Cubic Rb2LiHoF6 from first principles

This crystal was modelled from Rb2NaHoF6 (I4/m) by replacing Na by Li.

Method
We optimised the atoms and lattice with plane-wave PBEsol in VASP, keeping the symmetry. We then ran the hybrid HSE06 (VASP) on the result. For comparison we relaxed it with the machine-learned potential SevenNet-l3i5.

Computing times, on virtual CPUs of a shared Intel Xeon server
Method | k-points | One run
PBEsol (VASP) | 5×5×5 | 2.9 min on 16 CPUs
r2SCAN+SOC (VASP) | 5×5×5 | 54 min on 12 CPUs
CAM-B3LYP (VASP) | 3×3×3 | 7.9 min on 12 CPUs
HSE06 (VASP) | 3×3×3 | 8 min on 12 CPUs
SevenNet-l3i5 | n/a | under 1 s on 1 CPU
One run is the wall time to compute the 10-atom cell from scratch, at fixed geometry with those k-points, plus any analysis of its bands, orbitals and charges, which differs between methods.

PBEsol: Without U the 4f levels lie too near the Fermi level. HSE06: An open 4f shell can settle in one of several states. The spins were started parallel, and another order may lie lower.

Structure
The crystal is cubic (Fm-3m). Its primitive cell in POSCAR format:
Rb2LiHoF6
1.0
-3.0081 3.0081 4.2542
3.0081 -3.0081 4.2542
3.0081 3.0081 -4.2542
F Li Rb Ho
6 1 2 1
Direct
0.2459 0.2459 0
0.7541 0.7541 0
0.2458 0.2459 0.4918
0.7542 0.7541 0.5082
0.2459 0.7542 0.0001
0.7541 0.2458 0.9999
0 0 0
0.75 0.25 0.5
0.25 0.75 0.5
0.5 0.5 0

Properties
Property | Method and value
Band gap (eV) | PBEsol gives 0.90, HSE06 gives 7.86
Formation energy (eV/atom) | PBEsol gives −3.302, SevenNet-l3i5 gives −3.401
Spin moment per atom (μB) | PBEsol gives 0.40, HSE06 gives 0.40
Volume per atom (Å³) | PBEsol gives 15.40, SevenNet-l3i5 gives 16.36

In PBEsol the valence edge is mainly Ho f; the conduction edge is mainly Ho f. CAM-B3LYP typically makes a semiconductor's gap 2.5 eV too wide. The hybrid CAM-B3LYP in the program VASP disagrees on the band gap, giving 11.25 eV. The Bethe-Salpeter method HSE06+BSE in the program VASP has no result, as its attraction between an electron and a hole came out nearly as large as the gap, or larger.

Stability
At 0 K, SevenNet-l3i5 finds no imaginary vibration in a supercell of 80 atoms.